Crystal record: Mg2TaAlB8 (P6/mmm)

The starting structure is a calculated one, made by putting other elements into a structure from the Materials Project or the Crystallography Open Database and relaxing it with the learned potential PET-OMat.

r2SCAN: meta-GGA DFT (our DFT code), gave the structure
HSE06: hybrid DFT (our DFT code), relaxed for itself

Computing times, on virtual CPUs of a shared AMD EPYC server
Method | k-points | One run
r2SCAN (our DFT code) | 13×13×3 | 23 s on 1 CPU
r2SCAN (VASP) | 13×13×3 | not given
r2SCAN+SOC (our DFT code) | 13×13×3 | 43 s on 1 CPU
MS0 (VASP) | 13×13×3 | not given
HSE06 (our DFT code) | 12×12×3 | 38 s on 4 CPUs
One run is the wall time to compute the 12-atom cell from scratch, at fixed geometry with those k-points, plus any analysis of its bands, orbitals and charges, which differs between methods.

HSE06 tends to make a metal's bands too wide and its moments too large, so a GGA is often nearer to measurement.

Property | Method and value
Formation energy (eV/atom) | r2SCAN gives −0.346, HSE06 gives −0.335
Volume per atom (Å³) | r2SCAN gives 9.13, HSE06 gives 9.10
Bulk modulus (GPa) | HSE06 gives 196

It has no band gap in r2SCAN, and the states at the Fermi level are mainly B p and Ta d. It has none in HSE06 either.

At 0 K, PBEsol in our DFT code finds no imaginary vibration in a supercell of 600 atoms.

The crystal is hexagonal (P6/mmm). Its primitive cell in POSCAR format:
Mg2TaAlB8
1.0
3.0339 0 0
-1.5169 2.6274 0
0 0 13.7483
B Mg Al Ta
8 2 1 1
Direct
0.3333 0.6667 0.124
0.6667 0.3333 0.876
0.6667 0.3333 0.124
0.3333 0.6667 0.876
0.3333 0.6667 0.3855
0.6667 0.3333 0.6145
0.6667 0.3333 0.3855
0.3333 0.6667 0.6145
0 0 0.2568
0 0 0.7432
0 0 0.5
0 0 0